InSi2VO8 (I-4m2)

The starting structure is that of HfSiO4 (I4_1/amd), with Hf replaced by equal parts of In and V in one ordered arrangement.

How was it computed?
Structure relaxed by PBEsol in the program VASP. Also run on that structure: the hybrid HSE06 (VASP) and LAK (VASP). Relaxed separately: the machine-learned potential PET-MAD-S 1.6.

Computing times, on virtual CPUs of a shared server
Method | k-points | One run
PBEsol (VASP) | 6×6×6 | 5.8 min on 1 CPU
LAK (VASP) | 6×6×6 | 12 min on 1 CPU
HSE06 (VASP) | 3×3×3 | 17 min on 4 CPUs
PET-MAD-S 1.6 | n/a | under 1 s on 1 CPU
One run is the wall time to compute the 12-atom cell from scratch, at fixed geometry with those k-points, plus any analysis of its bands, orbitals and charges, which differs between methods.

In PBEsol, the conduction edge lies off the points of symmetry and was only roughly located, which at times puts the electron mass 10% or more off.

Where are the atoms?
The crystal is tetragonal (I-4m2). Its primitive cell in extended XYZ format, in Å:
12
Lattice="-3.2019 3.2019 2.9706 3.2019 -3.2019 2.9706 3.2019 3.2019 -2.9706" pbc="T T T"
O 3.202 1.912 -1.028
O 4.341 0 0.326
O 2.062 0 0.326
O 0 1.29 1.943
O 1.912 3.202 1.028
O 3.202 1.14 2.645
O 3.202 -1.14 2.645
O 1.29 0 3.999
Si 3.202 0 1.485
Si 0 0 2.971
V 0 3.202 1.485
In 0 0 0

V has 8 O at 1.97 to 2.14 Å; In has 8 O at 2.09 to 2.33 Å; Si has 4 O at 1.63 to 1.65 Å.

What does the calculation predict?
Property | Method and value
Band gap (eV) | PBEsol gives 1.13, HSE06 gives 2.52, LAK gives 1.44
Formation energy (eV/atom) | PBEsol gives −2.252
Volume per atom (Å³) | PBEsol gives 10.15, PET-MAD-S 1.6 gives 10.14
Bulk modulus (GPa) | PET-MAD-S 1.6 gives 218
Harmonic-mean electron mass (m_e) | PBEsol gives 1.998
Harmonic-mean hole mass (m_e) | PBEsol gives 2.13

In PBEsol the gap is indirect; the valence edge is mainly O p; the conduction edge is mainly V d.

What is known of its stability?
At 0 K, PET-MAD-S 1.6 finds no imaginary vibration at the zone centre.